Al3CoNi (P3m1)

Al3CoNi was modelled from Al3Ni2 (P-3m1) by replacing 50% of the Ni by Pt in an ordered pattern, then replacing Pt by Co.

Method
We optimised the atoms and lattice with plane-wave r2SCAN in our DFT code, keeping the symmetry. We then ran G0W0@PBE (VASP) on the result. For comparison we relaxed it with PBEsol (our DFT code).

Computing times, on virtual CPUs of a shared AMD EPYC server
Method | k-points | One run
r2SCAN (our DFT code) | 10×10×7 | 44 s on 1 CPU
PBEsol (our DFT code) | 10×10×7 | 29 s on 1 CPU
rSCAN (VASP) | 10×10×7 | not given
MS0 (VASP) | 10×10×7 | not given
HSE06 (our DFT code) | 8×8×6 | 67 s on 2 CPUs
G0W0@PBE (VASP) | 8×8×6 | not given
One run is the wall time to compute the 5-atom cell from scratch, at fixed geometry with those k-points, plus any analysis of its bands, orbitals and charges, which differs between methods. G0W0@PBE (VASP) takes its exchange and screening from every second k-point along each axis.

The properties listed below are for a state with no moment on Co or Ni. The density of states is a broadened average over interpolated bands, and can be 20% or more from the value at the Fermi level itself.

Structure
data_Al3CoNi
_symmetry_space_group_name_H-M 'P3m1'
_symmetry_Int_Tables_number 156
_cell_length_a 3.993
_cell_length_b 3.993
_cell_length_c 4.865
_cell_angle_alpha 90
_cell_angle_beta 90
_cell_angle_gamma 120
loop_
_atom_site_label
_atom_site_fract_x
_atom_site_fract_y
_atom_site_fract_z
Al1 0 0 0.0114
Al2 0.3333 0.6667 0.6439
Al3 0.6667 0.3333 0.3494
Co1 0.3333 0.6667 0.1426
Ni1 0.6667 0.3333 0.8527

Properties
Property | r2SCAN | G0W0@PBE | PBEsol
Formation energy (eV/atom) | −0.506 | n/a | −0.540
Volume per atom (Å³) | 13.43 | n/a | 13.40
Bulk modulus (GPa) | 149 | n/a | 146
Density of states at E_F (states/eV per atom) | 0.55 | 0.72 | 0.56
Shear modulus (GPa) | 93 | n/a | 88
Debye temperature from elasticity (K) | 606 | n/a | 589

It has no band gap in r2SCAN, and the states at the Fermi level are mainly Co d and Al p. It has none in HSE06 either. The force field EAM disagrees on the shear modulus, giving 18 GPa. RPA@r2SCAN in the program VASP has no result, as it didn't converge within the allowed steps.

Stability
At 0 K, PBEsol finds no imaginary vibration at the zone centre.